Relaxed structures: HfAuGa

In HfAuGa, every Au atom was replaced by Cu, Pd, Ag or Pt. Each began in the structure of HfAuGa, and the atoms and the lattice relaxed within its symmetry.

HfAuGa (P-6m2), relaxed in r2SCAN (our DFT code) (doubtful: the cell's symmetry or starting geometry may have kept it from a lower structure):
{"group": "P-6m2", "cell": {"a": 4.418, "c": 6.318}, "sites": [["Au", "2h", "1/3", "2/3", 0.2363], ["Ga", "2i", "2/3", "1/3", 0.2717], ["Hf", "1a", 0, 0, 0], ["Hf", "1b", 0, 0, 0.5]]}

HfAuGa (P-6m2), relaxed in PBEsol (our DFT code) (doubtful: the cell's symmetry or starting geometry may have kept it from a lower structure):
{"group": "P-6m2", "cell": {"a": 4.404, "c": 6.24}, "sites": [["Au", "2h", "1/3", "2/3", 0.2383], ["Ga", "2i", "2/3", "1/3", 0.2706], ["Hf", "1a", 0, 0, 0], ["Hf", "1b", 0, 0, 0.5]]}

HfAuGa (P-6m2), relaxed in LDA (VASP) (doubtful: the cell's symmetry or starting geometry may have kept it from a lower structure):
{"group": "P-6m2", "cell": {"a": 4.365, "c": 6.181}, "sites": [["Au", "2h", "1/3", "2/3", 0.2375], ["Ga", "2i", "2/3", "1/3", 0.2731], ["Hf", "1a", 0, 0, 0], ["Hf", "1b", 0, 0, 0.5]]}

HfAuGa (P-6m2), relaxed in SCAN+rVV10 (VASP) (doubtful: it relaxed to a cell whose proportions differ from the given one's by over 8%):
{"group": "P-6m2", "cell": {"a": 4.256, "c": 6.676}, "sites": [["Au", "2h", "1/3", "2/3", 0.211], ["Ga", "2i", "2/3", "1/3", 0.2923], ["Hf", "1a", 0, 0, 0], ["Hf", "1b", 0, 0, 0.5]]}

HfAuGa (P-6m2), relaxed in r2SCAN+SOC (our DFT code) (doubtful: it relaxed to a cell whose proportions differ from the given one's by over 8%):
{"group": "P-6m2", "cell": {"a": 4.312, "c": 6.717}, "sites": [["Au", "2h", "1/3", "2/3", 0.2109], ["Ga", "2i", "2/3", "1/3", 0.2919], ["Hf", "1a", 0, 0, 0], ["Hf", "1b", 0, 0, 0.5]]}

HfAuGa (P-6m2), relaxed in HSE06 (our DFT code) (doubtful: it relaxed to a cell whose proportions differ from the given one's by over 8%):
{"group": "P-6m2", "cell": {"a": 4.333, "c": 6.722}, "sites": [["Au", "2h", "1/3", "2/3", 0.2117], ["Ga", "2i", "2/3", "1/3", 0.2898], ["Hf", "1a", 0, 0, 0], ["Hf", "1b", 0, 0, 0.5]]}

HfCuGa (P-6m2), relaxed in LDA (VASP):
{"group": "P-6m2", "cell": {"a": 4.081, "c": 6.37}, "sites": [["Cu", "2h", "1/3", "2/3", 0.2063], ["Ga", "2i", "2/3", "1/3", 0.2718], ["Hf", "1a", 0, 0, 0], ["Hf", "1b", 0, 0, 0.5]]}

HfCuGa (P-6m2), relaxed in SCAN+rVV10 (VASP):
{"group": "P-6m2", "cell": {"a": 4.098, "c": 6.428}, "sites": [["Cu", "2h", "1/3", "2/3", 0.2062], ["Ga", "2i", "2/3", "1/3", 0.2721], ["Hf", "1a", 0, 0, 0], ["Hf", "1b", 0, 0, 0.5]]}

HfCuGa (P-6m2), relaxed in r2SCAN+SOC (our DFT code):
{"group": "P-6m2", "cell": {"a": 4.14, "c": 6.478}, "sites": [["Cu", "2h", "1/3", "2/3", 0.2056], ["Ga", "2i", "2/3", "1/3", 0.2726], ["Hf", "1a", 0, 0, 0], ["Hf", "1b", 0, 0, 0.5]]}

HfPdGa (P-6m2), relaxed in PBEsol (our DFT code):
{"group": "P-6m2", "cell": {"a": 4.358, "c": 3.031}, "sites": [["Ga", "1f", "2/3", "1/3", 0.5], ["Hf", "1a", 0, 0, 0], ["Pd", "1d", "1/3", "2/3", 0.5]]}

HfPdGa (P-6m2), relaxed in LDA (VASP):
{"group": "P-6m2", "cell": {"a": 4.345, "c": 2.943}, "sites": [["Ga", "1f", "2/3", "1/3", 0.5], ["Hf", "1a", 0, 0, 0], ["Pd", "1d", "1/3", "2/3", 0.5]]}

HfPdGa (P-6m2), relaxed in SCAN+rVV10 (VASP):
{"group": "P-6m2", "cell": {"a": 4.325, "c": 3.05}, "sites": [["Ga", "1f", "2/3", "1/3", 0.5], ["Hf", "1a", 0, 0, 0], ["Pd", "1d", "1/3", "2/3", 0.5]]}

HfPdGa (P-6m2), relaxed in r2SCAN+SOC (our DFT code):
{"group": "P-6m2", "cell": {"a": 4.368, "c": 3.079}, "sites": [["Ga", "1f", "2/3", "1/3", 0.5], ["Hf", "1a", 0, 0, 0], ["Pd", "1d", "1/3", "2/3", 0.5]]}

HfPdGa (P-6m2), relaxed in HSE06 (our DFT code):
{"group": "P-6m2", "cell": {"a": 4.361, "c": 3.127}, "sites": [["Ga", "1f", "2/3", "1/3", 0.5], ["Hf", "1a", 0, 0, 0], ["Pd", "1d", "1/3", "2/3", 0.5]]}

HfAgGa (P-6m2), relaxed in LDA (VASP):
{"group": "P-6m2", "cell": {"a": 4.402, "c": 3.021}, "sites": [["Ag", "1d", "1/3", "2/3", 0.5], ["Ga", "1f", "2/3", "1/3", 0.5], ["Hf", "1a", 0, 0, 0]]}

HfAgGa (P-6m2), relaxed in SCAN+rVV10 (VASP):
{"group": "P-6m2", "cell": {"a": 4.423, "c": 3.058}, "sites": [["Ag", "1d", "1/3", "2/3", 0.5], ["Ga", "1f", "2/3", "1/3", 0.5], ["Hf", "1a", 0, 0, 0]]}

HfAgGa (P-6m2), relaxed in r2SCAN+SOC (our DFT code):
{"group": "P-6m2", "cell": {"a": 4.465, "c": 3.094}, "sites": [["Ag", "1d", "1/3", "2/3", 0.5], ["Ga", "1f", "2/3", "1/3", 0.5], ["Hf", "1a", 0, 0, 0]]}

HfAgGa (P-6m2), relaxed in HSE06 (our DFT code):
{"group": "P-6m2", "cell": {"a": 4.493, "c": 3.099}, "sites": [["Ag", "1d", "1/3", "2/3", 0.5], ["Ga", "1f", "2/3", "1/3", 0.5], ["Hf", "1a", 0, 0, 0]]}

HfPtGa (P-6m2), unstable to distortion according to a learned potential, relaxed in PBEsol (our DFT code):
{"group": "P-6m2", "cell": {"a": 4.396, "c": 2.952}, "sites": [["Ga", "1f", "2/3", "1/3", 0.5], ["Hf", "1a", 0, 0, 0], ["Pt", "1d", "1/3", "2/3", 0.5]]}

HfPtGa (P-6m2), unstable to distortion according to a learned potential, relaxed in LDA (VASP):
{"group": "P-6m2", "cell": {"a": 4.369, "c": 2.911}, "sites": [["Ga", "1f", "2/3", "1/3", 0.5], ["Hf", "1a", 0, 0, 0], ["Pt", "1d", "1/3", "2/3", 0.5]]}

HfPtGa (P-6m2), unstable to distortion according to a learned potential, relaxed in SCAN+rVV10 (VASP):
{"group": "P-6m2", "cell": {"a": 4.293, "c": 3.087}, "sites": [["Ga", "1d", "1/3", "2/3", 0.5], ["Hf", "1a", 0, 0, 0], ["Pt", "1f", "2/3", "1/3", 0.5]]}

HfPtGa (P-6m2), unstable to distortion according to a learned potential, relaxed in r2SCAN+SOC (our DFT code):
{"group": "P-6m2", "cell": {"a": 4.351, "c": 3.105}, "sites": [["Ga", "1f", "2/3", "1/3", 0.5], ["Hf", "1a", 0, 0, 0], ["Pt", "1d", "1/3", "2/3", 0.5]]}

HfPtGa (P-6m2), unstable to distortion according to a learned potential, relaxed in HSE06 (our DFT code):
{"group": "P-6m2", "cell": {"a": 4.341, "c": 3.16}, "sites": [["Ga", "1f", "2/3", "1/3", 0.5], ["Hf", "1a", 0, 0, 0], ["Pt", "1d", "1/3", "2/3", 0.5]]}

HfCuGa (P-6m2), held on the lattice of HfAuGa, relaxed in r2SCAN (our DFT code):
{"group": "P-6m2", "cell": {"a": 4.417, "c": 6.323}, "sites": [["Cu", "2h", "1/3", "2/3", 0.2228], ["Ga", "2i", "2/3", "1/3", 0.2644], ["Hf", "1a", 0, 0, 0], ["Hf", "1b", 0, 0, 0.5]]}

HfCuGa (P-6m2), held on the lattice of HfAuGa, relaxed in PBEsol (our DFT code):
{"group": "P-6m2", "cell": {"a": 4.403, "c": 6.242}, "sites": [["Cu", "2h", "1/3", "2/3", 0.2275], ["Ga", "2i", "2/3", "1/3", 0.2631], ["Hf", "1a", 0, 0, 0], ["Hf", "1b", 0, 0, 0.5]]}

HfCuGa (P-6m2), held on the lattice of HfAuGa, relaxed in LDA (VASP):
{"group": "P-6m2", "cell": {"a": 4.365, "c": 6.181}, "sites": [["Cu", "2h", "1/3", "2/3", 0.2247], ["Ga", "2i", "2/3", "1/3", 0.2654], ["Hf", "1a", 0, 0, 0], ["Hf", "1b", 0, 0, 0.5]]}

HfCuGa (P-6m2), held on the lattice of HfAuGa, relaxed in SCAN+rVV10 (VASP) (doubtful: it relaxed to a cell whose proportions differ from the given one's by over 8%):
{"group": "P-6m2", "cell": {"a": 4.256, "c": 6.678}, "sites": [["Cu", "2h", "1/3", "2/3", 0.1993], ["Ga", "2i", "2/3", "1/3", 0.2753], ["Hf", "1a", 0, 0, 0], ["Hf", "1b", 0, 0, 0.5]]}

HfCuGa (P-6m2), held on the lattice of HfAuGa, relaxed in r2SCAN+SOC (our DFT code) (doubtful: it relaxed to a cell whose proportions differ from the given one's by over 8%):
{"group": "P-6m2", "cell": {"a": 4.311, "c": 6.716}, "sites": [["Cu", "2h", "1/3", "2/3", 0.1987], ["Ga", "2i", "2/3", "1/3", 0.2757], ["Hf", "1a", 0, 0, 0], ["Hf", "1b", 0, 0, 0.5]]}

HfCuGa (P-6m2), held on the lattice of HfAuGa, relaxed in HSE06 (our DFT code) (doubtful: it relaxed to a cell whose proportions differ from the given one's by over 8%):
{"group": "P-6m2", "cell": {"a": 4.333, "c": 6.724}, "sites": [["Cu", "2h", "1/3", "2/3", 0.2018], ["Ga", "2i", "2/3", "1/3", 0.2753], ["Hf", "1a", 0, 0, 0], ["Hf", "1b", 0, 0, 0.5]]}
